Mg2V3O8 (P31c)

The starting structure is Materials Project mp-1661936.

VASP relaxed the atoms and the lattice in PBE+U, with PBE PAW potentials (O, Mg, V_pv), a 520 eV cutoff, Gaussian smearing of 0.05 eV, U = 3.25 eV on V d and 5×5×3 k-points along the computed cell's own vectors. r2SCAN was run once at that geometry, with no U, from the same starting spins. The spins are collinear and spin–orbit coupling is left out, so no moment has an orbital part. An atom's moment is the part within a sphere round it, so the atoms' moments needn't add up to the cell's. In a test, such moments on V to Ni lay typically 0.2 to 0.4 μB from measured ordered moments. In a test, a search of spin orders like the one below ended with antiparallel spins for three in four known antiferromagnets, and with parallel ones for seven in eight ferromagnets.

Computing times, on virtual CPUs of a shared Intel Xeon server
Method | k-points | Work | Runs | Total CPU time
PBE+U (VASP) | 5×5×3 | 1 cell of 26 atoms, relaxed | 4 | 2.3 h
r2SCAN (VASP) | 5×5×3 | 1 cell of 26 atoms, fixed geometry | 1 | 42 min
A total includes any relaxation, mostly from another method's geometry, and further runs for band edges, spin states, other properties or references, whose cells and meshes can differ.

The PBE+U formation energy is against the pure elements, each relaxed by the same method but with no U on V. It includes the fitted corrections of Wang et al. (2021) that the Materials Project uses: −0.687 eV for each O and −1.700 eV for each V. In a test on known compounds, such values lay typically 0.05 eV per atom from measured enthalpies, and over 0.18 in one case of ten. It doesn't show whether the crystal is stable against other compounds.

The crystal is trigonal (P31c). Its 26-atom cell in POSCAR format:
Mg2V3O8
1.0
5.9147 0 0
-2.9573 5.1222 0
0 0 9.4928
O Mg V
16 4 6
Direct
0 0 0.3535
0 0 0.8535
0.3333 0.6667 0.1316
0.6667 0.3333 0.6316
0.8518 0.1785 0.1455
0.6733 0.8215 0.6455
0.1482 0.3267 0.6455
0.8215 0.6733 0.1455
0.3267 0.1482 0.1455
0.1785 0.8518 0.6455
0.5054 0.4684 0.8651
0.037 0.5316 0.3651
0.4946 0.963 0.3651
0.5316 0.037 0.8651
0.963 0.4946 0.8651
0.4684 0.5054 0.3651
0.6667 0.3333 0.0222
0.3333 0.6667 0.5222
0.6667 0.3333 0.4214
0.3333 0.6667 0.9214
0.8371 0.1633 0.7443
0.8367 0.6738 0.7443
0.3262 0.1629 0.7443
0.6738 0.8367 0.2443
0.1629 0.3262 0.2443
0.1633 0.8371 0.2443

Spin moments in μB, in the same order of atoms:
PBE+U: 0.01 0.01 0.01 0.01 −0.05 −0.05 −0.05 −0.05 −0.05 −0.05 −0.02 −0.02 −0.02 −0.02 −0.02 −0.02 0.00 0.00 0.00 0.00 1.03 1.03 1.03 1.03 1.03 1.03
r2SCAN: 0.02 0.02 0.02 0.02 −0.05 −0.05 −0.05 −0.05 −0.05 −0.05 −0.02 −0.02 −0.02 −0.02 −0.02 −0.02 0.00 0.00 0.00 0.00 1.01 1.01 1.01 1.01 1.01 1.01

Net spin moment of the 26-atom cell: PBE+U gives 6.00 μB, r2SCAN gives 6.00 μB
Formation energy: PBE+U gives −2.684 eV/atom
Volume: PBE+U gives 11.06 Å³ per atom

In PBE+U the state given has parallel spins, and a gap at the computed k-points. Its spins started with sizes of 3 μB on V. The crystal was first relaxed from a start with parallel spins, and two other patterns of signs were then tried at that geometry. The first state is the one given. The nearest other had antiparallel spins that cancel, and lay within 1 meV per atom of V of it, above or below. So small a difference leaves the true order open. The relaxation kept the symmetry of the atoms and their starting spins. Any distortions of under 0.02 Å were then averaged out.